Relaxed structures: Ba3SrTaNbO9

In Ba3SrTaNbO9, a fraction x of the Ba atoms was replaced by Ca. Every composition used one cell of 15 atoms with 3 of these sites, and the atoms and the lattice relaxed.

Ba3SrTaNbO9 (P3m1), relaxed in r2SCAN+D3(BJ) (our DFT code):
{"group": "P3m1", "cell": {"a": 5.947, "c": 7.55}, "sites": [["Ba", "1a", 0, 0, 0.0015], ["Ba", "1b", "1/3", "2/3", 0.3072], ["Ba", "1c", "2/3", "1/3", 0.6887], ["Nb", "1b", "1/3", "2/3", 0.8329], ["O", "3d", 0.1776, 0.3553, 0.7005], ["O", "3d", 0.3559, 0.178, 0.3012], ["O", "3d", 0.5009, 0.0018, 0.0006], ["Sr", "1a", 0, 0, 0.4988], ["Ta", "1c", "2/3", "1/3", 0.1641]]}

Ba3SrTaNbO9 (P3m1), relaxed in AM05 (SIESTA):
{"group": "P3m1", "cell": {"a": 5.928, "c": 7.694}, "sites": [["Ba", "1a", 0, 0, 0.0015], ["Ba", "1b", "1/3", "2/3", 0.2913], ["Ba", "1c", "2/3", "1/3", 0.7068], ["Nb", "1b", "1/3", "2/3", 0.8325], ["O", "3d", 0.1755, 0.3511, 0.7051], ["O", "3d", 0.3517, 0.1758, 0.2959], ["O", "3d", 0.501, 0.002, 0.0004], ["Sr", "1a", 0, 0, 0.4986], ["Ta", "1c", "2/3", "1/3", 0.1653]]}

Ba2CaSrTaNbO9 (P3m1), unstable to distortion according to a learned potential, relaxed in PBEsol (our DFT code):
{"group": "P3m1", "cell": {"a": 5.814, "c": 7.769}, "sites": [["Ba", "1b", "1/3", "2/3", 0.2855], ["Ba", "1c", "2/3", "1/3", 0.7166], ["Ca", "1a", 0, 0, 0.0519], ["Nb", "1b", "1/3", "2/3", 0.8292], ["O", "3d", 0.1742, 0.3484, 0.7045], ["O", "3d", 0.3382, 0.1691, 0.2824], ["O", "3d", 0.5011, 0.0021, 0.999], ["Sr", "1a", 0, 0, 0.503], ["Ta", "1c", "2/3", "1/3", 0.1561]]}

Ba2CaSrTaNbO9 (P3m1), unstable to distortion according to a learned potential, relaxed in r2SCAN+D3(BJ) (our DFT code):
{"group": "P3m1", "cell": {"a": 5.843, "c": 7.679}, "sites": [["Ba", "1b", "1/3", "2/3", 0.2998], ["Ba", "1c", "2/3", "1/3", 0.7046], ["Ca", "1a", 0, 0, 0.047], ["Nb", "1b", "1/3", "2/3", 0.8312], ["O", "3d", 0.1758, 0.3515, 0.7022], ["O", "3d", 0.3415, 0.1708, 0.2852], ["O", "3d", 0.5013, 0.0026, 0.9988], ["Sr", "1a", 0, 0, 0.5029], ["Ta", "1c", "2/3", "1/3", 0.1559]]}

Ba2CaSrTaNbO9 (P3m1), unstable to distortion according to a learned potential, relaxed in AM05 (SIESTA):
{"group": "P3m1", "cell": {"a": 5.833, "c": 7.799}, "sites": [["Ba", "1b", "1/3", "2/3", 0.2856], ["Ba", "1c", "2/3", "1/3", 0.7165], ["Ca", "1a", 0, 0, 0.045], ["Nb", "1b", "1/3", "2/3", 0.8306], ["O", "3d", 0.1739, 0.3478, 0.7062], ["O", "3d", 0.3395, 0.1697, 0.2824], ["O", "3d", 0.5012, 0.0024, 0.9995], ["Sr", "1a", 0, 0, 0.5018], ["Ta", "1c", "2/3", "1/3", 0.1564]]}

BaCa2SrTaNbO9 (P3m1), unstable to distortion according to a learned potential, relaxed in PBEsol (our DFT code):
{"group": "P3m1", "cell": {"a": 5.749, "c": 8.082}, "sites": [["Ba", "1a", 0, 0, 0.0018], ["Ca", "1b", "1/3", "2/3", 0.2088], ["Ca", "1c", "2/3", "1/3", 0.7909], ["Nb", "1b", "1/3", "2/3", 0.8206], ["O", "3d", 0.1681, 0.3361, 0.7165], ["O", "3d", 0.336, 0.168, 0.2842], ["O", "3d", 0.5009, 0.0017, 0.0002], ["Sr", "1a", 0, 0, 0.4985], ["Ta", "1c", "2/3", "1/3", 0.1764]]}

BaCa2SrTaNbO9 (P3m1), unstable to distortion according to a learned potential, relaxed in AM05 (SIESTA):
{"group": "P3m1", "cell": {"a": 5.764, "c": 8.135}, "sites": [["Ba", "1a", 0, 0, 0.0018], ["Ca", "1b", "1/3", "2/3", 0.2089], ["Ca", "1c", "2/3", "1/3", 0.791], ["Nb", "1b", "1/3", "2/3", 0.8214], ["O", "3d", 0.1683, 0.3366, 0.7168], ["O", "3d", 0.337, 0.1685, 0.2836], ["O", "3d", 0.501, 0.0019, 0.0004], ["Sr", "1a", 0, 0, 0.4983], ["Ta", "1c", "2/3", "1/3", 0.1761]]}

Ca3SrTaNbO9 (P3m1), unstable to distortion according to a learned potential, relaxed in PBEsol (our DFT code):
{"group": "P3m1", "cell": {"a": 5.639, "c": 8.116}, "sites": [["Ca", "1a", 0, 0, 0.0381], ["Ca", "1b", "1/3", "2/3", 0.2095], ["Ca", "1c", "2/3", "1/3", 0.7876], ["Nb", "1b", "1/3", "2/3", 0.8214], ["O", "3d", 0.1658, 0.3315, 0.7172], ["O", "3d", 0.3258, 0.1629, 0.2743], ["O", "3d", 0.5007, 0.0014, 0.0002], ["Sr", "1a", 0, 0, 0.5005], ["Ta", "1c", "2/3", "1/3", 0.1678]]}

Ca3SrTaNbO9 (P3m1), unstable to distortion according to a learned potential, relaxed in r2SCAN+D3(BJ) (our DFT code):
{"group": "P3m1", "cell": {"a": 5.643, "c": 8.089}, "sites": [["Ca", "1a", 0, 0, 0.0292], ["Ca", "1b", "1/3", "2/3", 0.2143], ["Ca", "1c", "2/3", "1/3", 0.7837], ["Nb", "1b", "1/3", "2/3", 0.8228], ["O", "3d", 0.1656, 0.3313, 0.7186], ["O", "3d", 0.3273, 0.1637, 0.2751], ["O", "3d", 0.5008, 0.0015, 0.0003], ["Sr", "1a", 0, 0, 0.4998], ["Ta", "1c", "2/3", "1/3", 0.1682]]}

Ca3SrTaNbO9 (P3m1), unstable to distortion according to a learned potential, relaxed in AM05 (SIESTA):
{"group": "P3m1", "cell": {"a": 5.646, "c": 8.155}, "sites": [["Ca", "1a", 0, 0, 0.0283], ["Ca", "1b", "1/3", "2/3", 0.2109], ["Ca", "1c", "2/3", "1/3", 0.7876], ["Nb", "1b", "1/3", "2/3", 0.8234], ["O", "3d", 0.1653, 0.3305, 0.7192], ["O", "3d", 0.3268, 0.1634, 0.2744], ["O", "3d", 0.5008, 0.0016, 0.0005], ["Sr", "1a", 0, 0, 0.4995], ["Ta", "1c", "2/3", "1/3", 0.1683]]}
